Relaxed structures: AlTaCSi

Films of AlTaCSi with (11-20) faces were cut to different thicknesses. Each has the bulk's composition, and bare surfaces. The in-plane lattice was held at the bulk's, and all atoms relaxed.

The (11-20) surface of AlTaCSi (R3m), 4.6 Å film, relaxed in PBE (VASP):
12
Lattice="6.8352 0 0 -1.3631 5.1082 0 0 0 16.0525" pbc="T T F"
C 1.334 1.235 6.429
Al -0.19 2.565 6.584
Ta 1.582 5.105 6.618
Si 4.111 3.917 6.776
Al 0.522 0.104 8.026
Si 4.744 1.333 8.026
Ta 2.309 2.351 8.026
C 0.65 3.772 8.026
Si 4.111 3.917 9.276
Ta 1.582 5.105 9.435
Al -0.19 2.565 9.468
C 1.334 1.235 9.624

The (11-20) surface of AlTaCSi (R3m), 6.1 Å film, relaxed in PBE (VASP):
16
Lattice="6.8352 0 0 -1.3631 5.1082 0 0 0 17.5787" pbc="T T F"
Al 0.024 2.549 6.231
C 1.405 1.145 6.437
Ta 1.489 4.894 6.536
Si 4.754 1.58 7.263
Si 3.832 4.319 7.662
Al 0.574 0.045 7.997
Ta 2.369 2.247 8.02
C 0.606 3.652 7.98
C 1.287 1.098 9.599
Al -0.108 2.6 9.582
Ta 1.687 4.801 9.559
Si 4.514 1.765 9.917
Si 4.073 4.134 10.315
Ta 2.171 2.34 11.042
C 0.723 3.7 11.141
Al -0.657 5.103 11.347

The (11-20) surface of AlTaCSi (R3m), 7.6 Å film, relaxed in PBE (VASP):
20
Lattice="6.8352 0 0 -1.3631 5.1082 0 0 0 19.1049" pbc="T T F"
Al -0.052 2.654 6.294
C 1.353 1.23 6.398
Ta 1.487 5.005 6.531
Si 4.718 1.534 7.393
Si 3.862 4.287 7.378
Al 0.54 0.092 7.952
Ta 2.269 2.32 7.96
C 0.647 3.803 7.994
C 1.187 1.168 9.552
Al -0.079 2.764 9.552
Si 4.313 2.769 9.552
Ta 1.883 5.083 9.552
Ta 2.269 2.32 11.145
C 0.647 3.803 11.111
Al 0.54 0.092 11.153
Si 4.718 1.534 11.712
Si 3.862 4.287 11.726
Ta 1.487 5.005 12.574
C 1.353 1.23 12.707
Al -0.052 2.654 12.811

The (11-20) surface of AlTaCSi (R3m), 9.2 Å film, relaxed in PBE (VASP):
24
Lattice="6.8352 0 0 -1.3631 5.1082 0 0 0 20.6311" pbc="T T F"
C 1.349 1.226 6.429
Al -0.086 2.603 6.374
Ta 1.472 4.991 6.528
Si 3.922 4.206 7.132
Si 4.719 1.463 7.614
Al 0.52 0.086 7.995
Ta 2.315 2.327 7.993
C 0.627 3.758 7.986
Al -0.157 2.655 9.545
Ta 1.753 4.947 9.515
C 1.3 1.195 9.564
Si 4.165 3.746 9.719
Si 4.846 1.192 10.912
Al 0.525 0.101 11.086
Ta 2.435 2.392 11.116
C 0.618 3.749 11.067
C 1.308 1.204 12.645
Al -0.162 2.64 12.636
Ta 1.634 4.881 12.638
Si 4.037 4.018 13.017
Si 4.604 1.652 13.499
Ta 2.153 2.437 14.103
C 0.668 3.78 14.203
Al 0.595 0.048 14.258
